Relaxed structures: Hf3Zr3N4O6

A uniaxial stress strained Hf3Zr3N4O6 along [010]. Positive strain is tensile. Indices refer to the conventional cell of the ordered crystal (Cm). The atoms and the rest of the lattice relaxed, so that the only stress is the imposed one.

Hf3Zr3N4O6 (Cm), relaxed in r2SCAN (VASP):
{"group": "Cm", "cell": {"a": 10.485, "b": 4.045, "c": 10.595, "beta": 90.13}, "sites": [["Hf", "2a", 0.1391, 0, 0.5631], ["Hf", "2a", 0.141, 0, 0.9411], ["Hf", "2a", 0.3532, 0.5, 0.0613], ["N", "2a", 0.1955, 0.5, 0.9202], ["N", "2a", 0.2003, 0.5, 0.5735], ["N", "2a", 0.2653, 0.5, 0.2537], ["N", "2a", 0.2988, 0, 0.0719], ["O", "2a", 0.043, 0, 0.1141], ["O", "2a", 0.0488, 0, 0.3895], ["O", "2a", 0.2406, 0, 0.748], ["O", "2a", 0.3055, 0, 0.4298], ["O", "2a", 0.4542, 0.5, 0.8848], ["O", "2a", 0.4591, 0.5, 0.6198], ["Zr", "2a", 0.1928, 0, 0.2425], ["Zr", "2a", 0.3062, 0.5, 0.7523], ["Zr", "2a", 0.3562, 0.5, 0.4344]]}

Hf3Zr3N4O6 (Cm), +1% uniaxial strain along [010], relaxed in r2SCAN (VASP):
{"group": "Cm", "cell": {"a": 10.445, "b": 4.086, "c": 10.568, "beta": 90.13}, "sites": [["Hf", "2a", 0.1396, 0, 0.5632], ["Hf", "2a", 0.1417, 0, 0.9409], ["Hf", "2a", 0.3527, 0.5, 0.0615], ["N", "2a", 0.1946, 0.5, 0.9207], ["N", "2a", 0.1991, 0.5, 0.5734], ["N", "2a", 0.2642, 0.5, 0.2535], ["N", "2a", 0.3002, 0, 0.0716], ["O", "2a", 0.0433, 0, 0.1142], ["O", "2a", 0.0488, 0, 0.3894], ["O", "2a", 0.2414, 0, 0.7482], ["O", "2a", 0.3064, 0, 0.4299], ["O", "2a", 0.4543, 0.5, 0.8847], ["O", "2a", 0.459, 0.5, 0.6198], ["Zr", "2a", 0.1935, 0, 0.2425], ["Zr", "2a", 0.3055, 0.5, 0.7523], ["Zr", "2a", 0.3554, 0.5, 0.4343]]}

Hf3Zr3N4O6 (Cm), +1% uniaxial strain along [010], relaxed in PBE (VASP):
{"group": "Cm", "cell": {"a": 10.508, "b": 4.106, "c": 10.618, "beta": 90.18}, "sites": [["Hf", "2a", 0.1393, 0, 0.5627], ["Hf", "2a", 0.1418, 0, 0.9411], ["Hf", "2a", 0.3523, 0.5, 0.0616], ["N", "2a", 0.195, 0.5, 0.9206], ["N", "2a", 0.1996, 0.5, 0.5733], ["N", "2a", 0.264, 0.5, 0.2536], ["N", "2a", 0.2999, 0, 0.0723], ["O", "2a", 0.0433, 0, 0.1146], ["O", "2a", 0.0483, 0, 0.389], ["O", "2a", 0.2418, 0, 0.7482], ["O", "2a", 0.3068, 0, 0.4295], ["O", "2a", 0.4543, 0.5, 0.8845], ["O", "2a", 0.459, 0.5, 0.6201], ["Zr", "2a", 0.1938, 0, 0.2424], ["Zr", "2a", 0.3055, 0.5, 0.7522], ["Zr", "2a", 0.355, 0.5, 0.4343]]}

Hf3Zr3N4O6 (Cm), +2% uniaxial strain along [010], relaxed in r2SCAN (VASP):
{"group": "Cm", "cell": {"a": 10.408, "b": 4.126, "c": 10.543, "beta": 90.13}, "sites": [["Hf", "2a", 0.14, 0, 0.5632], ["Hf", "2a", 0.1423, 0, 0.9406], ["Hf", "2a", 0.3522, 0.5, 0.0617], ["N", "2a", 0.1937, 0.5, 0.9211], ["N", "2a", 0.1981, 0.5, 0.5733], ["N", "2a", 0.2633, 0.5, 0.2532], ["N", "2a", 0.3014, 0, 0.0715], ["O", "2a", 0.0435, 0, 0.1142], ["O", "2a", 0.0489, 0, 0.3893], ["O", "2a", 0.242, 0, 0.7483], ["O", "2a", 0.3073, 0, 0.4301], ["O", "2a", 0.4543, 0.5, 0.8846], ["O", "2a", 0.4589, 0.5, 0.6199], ["Zr", "2a", 0.1943, 0, 0.2425], ["Zr", "2a", 0.3047, 0.5, 0.7524], ["Zr", "2a", 0.3547, 0.5, 0.4342]]}

Hf3Zr3N4O6 (Cm), +2% uniaxial strain along [010], relaxed in PBE (VASP):
{"group": "Cm", "cell": {"a": 10.47, "b": 4.147, "c": 10.592, "beta": 90.18}, "sites": [["Hf", "2a", 0.1398, 0, 0.5628], ["Hf", "2a", 0.1425, 0, 0.9409], ["Hf", "2a", 0.3518, 0.5, 0.0618], ["N", "2a", 0.1941, 0.5, 0.921], ["N", "2a", 0.1985, 0.5, 0.5732], ["N", "2a", 0.263, 0.5, 0.2534], ["N", "2a", 0.3011, 0, 0.0721], ["O", "2a", 0.0436, 0, 0.1146], ["O", "2a", 0.0483, 0, 0.3889], ["O", "2a", 0.2425, 0, 0.7484], ["O", "2a", 0.3077, 0, 0.4296], ["O", "2a", 0.4543, 0.5, 0.8844], ["O", "2a", 0.4589, 0.5, 0.6202], ["Zr", "2a", 0.1945, 0, 0.2424], ["Zr", "2a", 0.3047, 0.5, 0.7523], ["Zr", "2a", 0.3542, 0.5, 0.4341]]}

Hf3Zr3N4O6 (Cm), +3% uniaxial strain along [010], relaxed in r2SCAN (VASP):
{"group": "Cm", "cell": {"a": 10.371, "b": 4.167, "c": 10.52, "beta": 90.13}, "sites": [["Hf", "2a", 0.1405, 0, 0.5633], ["Hf", "2a", 0.143, 0, 0.9404], ["Hf", "2a", 0.3517, 0.5, 0.0618], ["N", "2a", 0.1929, 0.5, 0.9216], ["N", "2a", 0.1971, 0.5, 0.5732], ["N", "2a", 0.2624, 0.5, 0.253], ["N", "2a", 0.3026, 0, 0.0713], ["O", "2a", 0.0438, 0, 0.1143], ["O", "2a", 0.0489, 0, 0.3892], ["O", "2a", 0.2426, 0, 0.7485], ["O", "2a", 0.308, 0, 0.4301], ["O", "2a", 0.4543, 0.5, 0.8844], ["O", "2a", 0.4588, 0.5, 0.62], ["Zr", "2a", 0.195, 0, 0.2424], ["Zr", "2a", 0.304, 0.5, 0.7524], ["Zr", "2a", 0.354, 0.5, 0.4341]]}

Hf3Zr3N4O6 (Cm), +3% uniaxial strain along [010], relaxed in PBE (VASP):
{"group": "Cm", "cell": {"a": 10.434, "b": 4.187, "c": 10.568, "beta": 90.18}, "sites": [["Hf", "2a", 0.1403, 0, 0.5629], ["Hf", "2a", 0.1432, 0, 0.9406], ["Hf", "2a", 0.3513, 0.5, 0.062], ["N", "2a", 0.1933, 0.5, 0.9215], ["N", "2a", 0.1975, 0.5, 0.5731], ["N", "2a", 0.2621, 0.5, 0.2532], ["N", "2a", 0.3023, 0, 0.0719], ["O", "2a", 0.0438, 0, 0.1147], ["O", "2a", 0.0483, 0, 0.3888], ["O", "2a", 0.2431, 0, 0.7485], ["O", "2a", 0.3084, 0, 0.4297], ["O", "2a", 0.4543, 0.5, 0.8843], ["O", "2a", 0.4588, 0.5, 0.6203], ["Zr", "2a", 0.1952, 0, 0.2424], ["Zr", "2a", 0.304, 0.5, 0.7523], ["Zr", "2a", 0.3535, 0.5, 0.434]]}

Hf3Zr3N4O6 (Cm), +3% uniaxial strain along [010], other dimensions held, relaxed in r2SCAN (VASP):
{"group": "Cm", "cell": {"a": 10.485, "b": 4.167, "c": 10.595, "beta": 90.13}, "sites": [["Hf", "2a", 0.14, 0, 0.563], ["Hf", "2a", 0.1427, 0, 0.9407], ["Hf", "2a", 0.3518, 0.5, 0.0615], ["N", "2a", 0.1947, 0.5, 0.9212], ["N", "2a", 0.1988, 0.5, 0.5735], ["N", "2a", 0.2632, 0.5, 0.2532], ["N", "2a", 0.3006, 0, 0.0716], ["O", "2a", 0.0437, 0, 0.1137], ["O", "2a", 0.0486, 0, 0.3899], ["O", "2a", 0.2422, 0, 0.7484], ["O", "2a", 0.3063, 0, 0.4298], ["O", "2a", 0.4544, 0.5, 0.8852], ["O", "2a", 0.4593, 0.5, 0.6197], ["Zr", "2a", 0.1942, 0, 0.2422], ["Zr", "2a", 0.305, 0.5, 0.7524], ["Zr", "2a", 0.354, 0.5, 0.4342]]}

Hf3Zr3N4O6 (Cm), +3% uniaxial strain along [010], other dimensions held, relaxed in PBE (VASP):
{"group": "Cm", "cell": {"a": 10.547, "b": 4.187, "c": 10.645, "beta": 90.18}, "sites": [["Hf", "2a", 0.1397, 0, 0.5626], ["Hf", "2a", 0.1429, 0, 0.941], ["Hf", "2a", 0.3514, 0.5, 0.0616], ["N", "2a", 0.1952, 0.5, 0.9211], ["N", "2a", 0.1993, 0.5, 0.5734], ["N", "2a", 0.263, 0.5, 0.2533], ["N", "2a", 0.3003, 0, 0.0723], ["O", "2a", 0.0437, 0, 0.1141], ["O", "2a", 0.048, 0, 0.3895], ["O", "2a", 0.2427, 0, 0.7484], ["O", "2a", 0.3066, 0, 0.4292], ["O", "2a", 0.4544, 0.5, 0.885], ["O", "2a", 0.4593, 0.5, 0.62], ["Zr", "2a", 0.1944, 0, 0.2421], ["Zr", "2a", 0.3051, 0.5, 0.7523], ["Zr", "2a", 0.3535, 0.5, 0.4341]]}
